Relaxed structures: In3P2As

One point defect at a time was put into In3P2As: As-on-P antisite; P-on-In antisite (next to 1 As and 3 P); As vacancy. The perfect cell has 30 atoms. Its lattice was held, and the atoms relaxed.

A neutral As-on-P antisite in In3P2As (Imm2), 30-atom cell, relaxed in PBEsol:
30
Lattice="-6.3107 6.3075 -2.9705 6.3107 6.3075 2.9705 8.4142 0 -5.9411" pbc="T T T"
In 2.09 6.307 -8.851
In 4.207 4.2 -6.007
In 4.219 8.457 -5.972
P 8.436 2.112 -4.458
As 0.013 6.301 -4.459
As 4.208 6.315 -4.459
As 8.401 6.307 -4.471
P 8.402 10.508 -4.459
As 4.208 2.108 -4.449
As -4.212 6.304 -4.447
P 4.208 10.489 -4.448
In 2.049 2.155 -2.966
In 6.37 2.155 -2.972
In 2.109 10.47 -2.994
In 6.311 10.46 -2.999
In -2.094 6.318 -2.915
In 2.107 6.298 -2.902
In 6.31 6.309 -2.904
In 10.518 6.254 -2.945
P -2.1 4.204 -1.499
P 2.098 4.201 -1.461
P 6.324 4.204 -1.473
P -2.096 8.419 -1.48
P 2.095 8.418 -1.488
P 6.289 8.419 -1.479
In 4.216 4.146 -0.036
In -0.014 4.158 -0.029
In 0.003 8.463 -0.031
In 4.187 8.463 -0.036
As 4.211 6.303 1.458

A neutral P-on-In antisite (next to 1 As and 3 P) in In3P2As (Imm2), 30-atom cell, relaxed in PBEsol:
30
Lattice="-6.3107 6.3075 -2.9705 6.3107 6.3075 2.9705 8.4142 0 -5.9411" pbc="T T T"
In 2.087 6.337 -8.813
In 4.194 8.483 -5.977
In 4.227 4.154 -5.95
As 4.192 6.324 -4.469
As -0.021 6.385 -4.504
P 4.298 2.141 -4.358
P 8.342 2.15 -4.389
As 8.452 6.334 -4.435
P 4.212 10.518 -4.445
P 8.423 10.512 -4.43
In 2.112 2.143 -2.989
P 6.309 2.155 -3.016
In 2.076 10.426 -3.042
In 6.315 10.469 -2.985
In -2.122 6.294 -2.926
In 2.081 6.322 -2.917
In 6.311 6.282 -2.935
In 10.573 6.34 -2.876
P 6.295 4.063 -1.606
P -2.093 4.191 -1.476
P 2.09 4.2 -1.492
P -2.11 8.404 -1.486
P 2.099 8.421 -1.474
P 6.323 8.397 -1.486
In 4.209 4.111 -0.071
In 0.002 4.174 -0.007
In -0.008 8.476 -0.024
In 4.219 8.457 -0.032
As 4.23 6.283 1.453
As 8.378 6.281 1.466

A neutral As vacancy in In3P2As (Imm2), 30-atom cell, relaxed in PBEsol:
29
Lattice="-6.3107 6.3075 -2.9705 6.3107 6.3075 2.9705 8.4142 0 -5.9411" pbc="T T T"
In 4.187 4.168 -5.992
In 4.187 8.447 -5.992
P 4.22 2.094 -4.484
P 8.362 2.103 -4.469
As -0.075 6.308 -4.465
As 4.274 6.308 -4.458
P 4.22 10.521 -4.484
P 8.362 10.512 -4.469
As 8.687 6.308 -4.42
In 2.137 2.086 -2.977
In 6.282 2.195 -2.98
In 11.032 6.308 -2.976
In 14.191 6.308 -2.959
In 6.282 10.421 -2.98
In 2.137 10.53 -2.977
In -2.223 6.308 -2.908
In 2.094 6.308 -2.946
In 6.467 6.308 -2.943
P -2.105 4.133 -1.493
P 2.119 4.203 -1.494
P 2.119 8.412 -1.494
P -2.105 8.482 -1.493
P 6.333 4.241 -1.448
P 6.333 8.375 -1.448
In 0.009 4.177 -0.022
In 4.208 4.297 -0.011
In 4.208 8.318 -0.011
In 0.009 8.438 -0.022
As 8.159 6.308 1.588
